Relaxed structures: CoNiGeSi

The amount of Ga in CoNiGeSi was varied, by putting it in place of one Co atom in cells of 32 and 16 atoms. In each cell the atoms and the lattice relaxed.

CoNiGeSi (Pmn21), relaxed in r2SCAN+rVV10:
{"group": "Pmn2_1", "cell": {"a": 3.258, "b": 5.201, "c": 5.786}, "sites": [["Co", "2a", 0, 0.7453, 0.8043], ["Ge", "2a", 0, 0.9392, 0.4243], ["Ni", "2a", 0, 0.2653, 0.6925], ["Si", "2a", 0, 0.4347, 0.0789]]}

Ga substituting for Co in CoNiGeSi (Pmn21), 12.5% Ga, relaxed in PBEsol:
32
Lattice="0 5.3425 5.7986 0 -5.3366 5.7932 6.4511 -5.3396 -0.0027" pbc="T T T"
Si 3.215 -3.002 0.486
Ni 1.613 -1.389 1.136
Co 4.869 -3.987 1.755
Ge 6.341 -5.744 2.493
Si 4.859 -2.415 3.314
Si 1.613 -2.248 3.372
Ni 3.149 -3.901 3.978
Ni 0.128 1.425 3.983
Co 3.412 -6.712 4.71
Co 6.329 -6.676 4.653
Co 6.264 -1.372 4.713
Co 3.348 -1.336 4.656
Ge 1.613 -5.182 5.219
Ge 4.861 -4.957 5.336
Ge 4.815 0.382 5.339
Ge 1.613 0.241 5.408
Si 6.326 -8.316 6.119
Si 3.35 -2.976 6.121
Si 0.01 2.341 6.284
Ni 4.867 -6.743 6.878
Ni 1.613 -1.514 6.916
Ni 4.809 -1.404 6.88
Co 4.808 -3.984 7.551
Co 1.613 1.401 7.586
Ga 1.613 -3.907 7.69
Ge 0.016 -0.308 8.24
Ge 3.21 -0.308 8.24
Ge 3.335 -5.741 8.289
Si 4.818 -2.412 9.109
Si 1.613 -2.125 9.416
Ni 3.097 -3.911 9.776
Ni 0.077 1.442 9.777

Ga substituting for Co in CoNiGeSi (Pmn21), 25% Ga, relaxed in PBEsol:
16
Lattice="-3.4558 5.1926 -0.0139 -3.4558 -5.1926 0.0139 3.4558 -0.0152 5.6873" pbc="T T T"
Si -3.613 -2.872 0.433
Si -3.299 2.321 0.419
Ni -1.728 -1.535 1.03
Ni -5.184 -1.269 1.111
Co -1.728 1.334 1.738
Ga -1.728 -3.905 1.844
Ge -3.302 -0.431 2.376
Ge -0.154 -0.431 2.376
Si -1.728 2.941 3.295
Si -1.728 -2.201 3.615
Ni -3.459 1.383 3.9
Ni 0.003 1.383 3.9
Co 0.084 -1.297 4.596
Co -0.084 3.896 4.582
Ge -1.728 0.257 5.056
Ge 1.728 0.304 5.227

Ga substituting for Co in CoNiGeSi (Pmn21), 25% Ga, relaxed in r2SCAN+rVV10:
16
Lattice="-3.4424 5.1882 -0.0177 -3.4424 -5.1882 0.0177 3.4424 -0.0192 5.7281" pbc="T T T"
Si -3.595 -2.87 0.423
Si -3.29 2.318 0.405
Ni -1.721 -1.504 1.064
Ni -5.164 -1.277 1.128
Co -1.721 1.331 1.738
Ga -1.721 -3.888 1.834
Ge -3.303 -0.429 2.414
Ge -0.139 -0.429 2.414
Si -1.721 2.932 3.302
Si -1.721 -2.198 3.61
Ni -3.444 1.371 3.939
Ni 0.001 1.371 3.939
Co 0.085 -1.307 4.623
Co -0.085 3.881 4.606
Ge -1.721 0.242 5.113
Ge 1.721 0.302 5.274
